Relaxed structures: HfSn2SiO8

Films of HfSn2SiO8 were cut with (001) or (010) faces. Each has the bulk's composition, and bare surfaces. Indices refer to the conventional cell of the ordered crystal (Immm). The in-plane lattice was held at the bulk's, and all atoms relaxed.

HfSn2SiO8 (Immm), relaxed in HSE06:
{"group": "Immm", "cell": {"a": 6.141, "b": 6.529, "c": 6.641}, "sites": [["Hf", "2b", 0, 0.5, 0.5], ["O", "4i", 0, 0, 0.2956], ["O", "4j", 0, 0.5, 0.1979], ["O", "8n", 0.2171, 0.1817, 0], ["Si", "2a", 0, 0, 0], ["Sn", "4f", 0.2477, 0.5, 0]]}

HfSn2SiO8 (Immm), relaxed in r2SCAN+D3(BJ):
{"group": "Immm", "cell": {"a": 6.149, "b": 6.513, "c": 6.625}, "sites": [["Hf", "2b", 0, 0.5, 0.5], ["O", "4i", 0, 0, 0.2941], ["O", "4j", 0, 0.5, 0.1983], ["O", "8n", 0.2174, 0.1821, 0], ["Si", "2a", 0, 0, 0], ["Sn", "4f", 0.248, 0.5, 0]]}

The (001) surface of HfSn2SiO8 (Immm), 10.0 Å film, relaxed in HSE06:
36
Lattice="6.5294 0 0 0 6.1409 0 0 0 22.3933" pbc="T T F"
O 1.632 3.07 6.503
O 1.632 0 6.659
Sn 1.632 1.593 7.785
O 3.761 1.758 7.848
O 6.033 1.758 7.848
O 3.761 4.383 7.848
O 6.033 4.383 7.848
Sn 1.632 4.548 7.785
Hf 4.897 0 7.902
Si 4.897 3.07 8.145
O 1.632 3.07 9.199
O 1.632 0 9.345
O 4.897 0 9.834
O 4.897 3.07 9.872
Si 1.632 0 11.197
O 0.397 1.368 11.197
O 2.868 1.368 11.197
Sn 4.897 1.504 11.197
Hf 1.632 3.07 11.197
Sn 4.897 4.637 11.197
O 0.397 4.773 11.197
O 2.868 4.773 11.197
O 4.897 3.07 12.522
O 4.897 0 12.56
O 1.632 0 13.048
O 1.632 3.07 13.194
Si 4.897 3.07 14.248
Hf 4.897 0 14.491
O 3.761 1.758 14.545
O 6.033 1.758 14.545
O 3.761 4.383 14.545
O 6.033 4.383 14.545
Sn 1.632 1.593 14.608
Sn 1.632 4.548 14.608
O 1.632 0 15.734
O 1.632 3.07 15.89

The (001) surface of HfSn2SiO8 (Immm), 10.0 Å film, relaxed in PBEsol:
36
Lattice="6.5397 0 0 0 6.1667 0 0 0 22.3933" pbc="T T F"
O 1.635 3.083 6.476
O 1.635 0 6.625
Sn 1.635 1.598 7.774
O 3.769 1.76 7.835
O 6.041 1.76 7.835
O 3.769 4.407 7.835
O 6.041 4.407 7.835
Sn 1.635 4.569 7.774
Hf 4.905 0 7.897
Si 4.905 3.083 8.13
O 1.635 3.083 9.202
O 1.635 0 9.34
O 4.905 0 9.826
O 4.905 3.083 9.864
Si 1.635 0 11.197
O 0.403 1.378 11.197
O 2.867 1.378 11.197
Sn 4.905 1.513 11.197
Hf 1.635 3.083 11.197
Sn 4.905 4.654 11.197
O 0.403 4.789 11.197
O 2.867 4.789 11.197
O 4.905 3.083 12.529
O 4.905 0 12.568
O 1.635 0 13.054
O 1.635 3.083 13.192
Si 4.905 3.083 14.263
Hf 4.905 0 14.497
Sn 1.635 1.598 14.619
O 3.769 1.76 14.558
O 6.041 1.76 14.558
O 3.769 4.407 14.558
O 6.041 4.407 14.558
Sn 1.635 4.569 14.619
O 1.635 0 15.768
O 1.635 3.083 15.917

The (001) surface of HfSn2SiO8 (Immm), 10.0 Å film, relaxed in r2SCAN:
36
Lattice="6.5314 0 0 0 6.1567 0 0 0 22.3933" pbc="T T F"
O 1.633 3.078 6.492
O 1.633 0 6.644
Sn 1.633 1.596 7.781
O 3.761 1.762 7.848
O 6.036 1.762 7.848
O 3.761 4.395 7.848
O 6.036 4.395 7.848
Sn 1.633 4.561 7.781
Hf 4.899 0 7.898
Si 4.899 3.078 8.143
O 1.633 3.078 9.201
O 1.633 0 9.344
O 4.899 0 9.829
O 4.899 3.078 9.869
Si 1.633 0 11.197
O 0.398 1.371 11.197
O 2.867 1.371 11.197
Sn 4.899 1.508 11.197
Hf 1.633 3.078 11.197
Sn 4.899 4.649 11.197
O 0.398 4.786 11.197
O 2.867 4.786 11.197
O 4.899 3.078 12.525
O 4.899 0 12.565
O 1.633 0 13.05
O 1.633 3.078 13.192
Si 4.899 3.078 14.25
Hf 4.899 0 14.496
O 3.761 1.762 14.545
O 6.036 1.762 14.545
O 3.761 4.395 14.545
O 6.036 4.395 14.545
Sn 1.633 1.596 14.612
Sn 1.633 4.561 14.612
O 1.633 0 15.749
O 1.633 3.078 15.901

The (001) surface of HfSn2SiO8 (Immm), 10.0 Å film, relaxed in r2SCAN+D3(BJ):
36
Lattice="6.5129 0 0 0 6.149 0 0 0 22.3933" pbc="T T F"
O 1.628 3.074 6.496
O 1.628 0 6.647
Sn 1.628 1.593 7.786
Sn 1.628 4.556 7.786
Hf 4.885 0 7.9
O 3.749 1.76 7.855
O 6.02 1.76 7.855
O 3.749 4.389 7.855
O 6.02 4.389 7.855
Si 4.885 3.074 8.15
O 1.628 3.074 9.205
O 1.628 0 9.345
O 4.885 0 9.829
O 4.885 3.074 9.872
Si 1.628 0 11.197
O 0.398 1.368 11.197
O 2.859 1.368 11.197
Sn 4.885 1.505 11.197
Hf 1.628 3.074 11.197
Sn 4.885 4.643 11.197
O 0.398 4.781 11.197
O 2.859 4.781 11.197
O 4.885 3.074 12.522
O 4.885 0 12.564
O 1.628 0 13.049
O 1.628 3.074 13.189
Si 4.885 3.074 14.244
Hf 4.885 0 14.494
O 3.749 1.76 14.539
O 6.02 1.76 14.539
O 3.749 4.389 14.539
O 6.02 4.389 14.539
Sn 1.628 1.593 14.608
Sn 1.628 4.556 14.608
O 1.628 0 15.747
O 1.628 3.074 15.898

The (010) surface of HfSn2SiO8 (Immm), 9.8 Å film, relaxed in HSE06:
36
Lattice="6.6412 0 0 0 6.1409 0 0 0 21.9107" pbc="T T F"
O 0 1.294 6.543
O 0 4.847 6.543
Hf 0 3.07 7.425
O 2.086 3.07 7.357
O 4.556 3.07 7.357
Si 0 0 7.629
O 2.02 0 7.664
O 4.621 0 7.664
Sn 3.321 1.54 7.782
Sn 3.321 4.601 7.782
O 0 1.382 8.901
O 0 4.759 8.901
O 3.321 1.751 9.767
O 3.321 4.39 9.767
O 1.339 0 10.955
Hf 3.321 0 10.955
O 5.302 0 10.955
Sn 0 1.536 10.955
O 1.417 3.07 10.955
Si 3.321 3.07 10.955
O 5.224 3.07 10.955
Sn 0 4.605 10.955
O 3.321 1.751 12.144
O 3.321 4.39 12.144
O 0 1.382 13.01
O 0 4.759 13.01
Sn 3.321 1.54 14.128
Sn 3.321 4.601 14.128
O 2.02 0 14.247
O 4.621 0 14.247
Si 0 0 14.282
Hf 0 3.07 14.486
O 2.086 3.07 14.554
O 4.556 3.07 14.554
O 0 1.294 15.367
O 0 4.847 15.367

The (010) surface of HfSn2SiO8 (Immm), 9.8 Å film, relaxed in PBEsol:
36
Lattice="6.6525 0 0 0 6.1667 0 0 0 21.9107" pbc="T T F"
O 0 1.307 6.534
O 0 4.859 6.534
O 2.08 3.083 7.329
O 4.573 3.083 7.329
Hf 0 3.083 7.422
Si 0 0 7.623
O 2.007 0 7.65
O 4.645 0 7.65
Sn 3.326 1.547 7.772
Sn 3.326 4.619 7.772
O 0 1.397 8.892
O 0 4.769 8.892
O 3.326 1.751 9.767
O 3.326 4.416 9.767
O 1.346 0 10.955
Hf 3.326 0 10.955
O 5.306 0 10.955
Sn 0 1.544 10.955
O 1.43 3.083 10.955
Si 3.326 3.083 10.955
O 5.223 3.083 10.955
Sn 0 4.623 10.955
O 3.326 1.751 12.144
O 3.326 4.416 12.144
O 0 1.397 13.018
O 0 4.769 13.018
Sn 3.326 1.547 14.139
Sn 3.326 4.619 14.139
Si 0 0 14.288
O 2.007 0 14.261
O 4.645 0 14.261
Hf 0 3.083 14.489
O 2.08 3.083 14.582
O 4.573 3.083 14.582
O 0 1.307 15.377
O 0 4.859 15.377

The (010) surface of HfSn2SiO8 (Immm), 9.8 Å film, relaxed in r2SCAN:
36
Lattice="6.6439 0 0 0 6.1567 0 0 0 21.9107" pbc="T T F"
O 0 1.299 6.537
O 0 4.857 6.537
Hf 0 3.078 7.42
O 2.081 3.078 7.351
O 4.563 3.078 7.351
Si 0 0 7.624
O 2.011 0 7.663
O 4.633 0 7.663
Sn 3.322 1.544 7.777
Sn 3.322 4.613 7.777
O 0 1.389 8.898
O 0 4.768 8.898
O 3.322 1.754 9.766
O 3.322 4.403 9.766
O 1.341 0 10.955
Hf 3.322 0 10.955
O 5.302 0 10.955
Sn 0 1.541 10.955
O 1.424 3.078 10.955
Si 3.322 3.078 10.955
O 5.22 3.078 10.955
Sn 0 4.616 10.955
O 3.322 1.754 12.145
O 3.322 4.403 12.145
O 0 1.389 13.013
O 0 4.768 13.013
Sn 3.322 1.544 14.133
Sn 3.322 4.613 14.133
O 2.011 0 14.248
O 4.633 0 14.248
Si 0 0 14.287
Hf 0 3.078 14.49
O 2.081 3.078 14.56
O 4.563 3.078 14.56
O 0 1.299 15.373
O 0 4.857 15.373

The (010) surface of HfSn2SiO8 (Immm), 9.8 Å film, relaxed in r2SCAN+D3(BJ):
36
Lattice="6.6249 0 0 0 6.149 0 0 0 21.9107" pbc="T T F"
O 0 1.297 6.541
O 0 4.852 6.541
Hf 0 3.074 7.425
O 2.075 3.074 7.354
O 4.55 3.074 7.354
Si 0 0 7.628
O 2.002 0 7.672
O 4.623 0 7.672
Sn 3.312 1.542 7.782
Sn 3.312 4.607 7.782
O 0 1.389 8.901
O 0 4.76 8.901
O 3.312 1.752 9.767
O 3.312 4.397 9.767
O 1.336 0 10.955
Hf 3.312 0 10.955
O 5.289 0 10.955
Sn 0 1.54 10.955
O 1.421 3.074 10.955
Si 3.312 3.074 10.955
O 5.203 3.074 10.955
Sn 0 4.609 10.955
O 3.312 1.752 12.144
O 3.312 4.397 12.144
O 0 1.389 13.009
O 0 4.76 13.009
Sn 3.312 1.542 14.128
Sn 3.312 4.607 14.128
O 2.002 0 14.239
O 4.623 0 14.239
Si 0 0 14.282
Hf 0 3.074 14.485
O 2.075 3.074 14.557
O 4.55 3.074 14.557
O 0 1.297 15.37
O 0 4.852 15.37
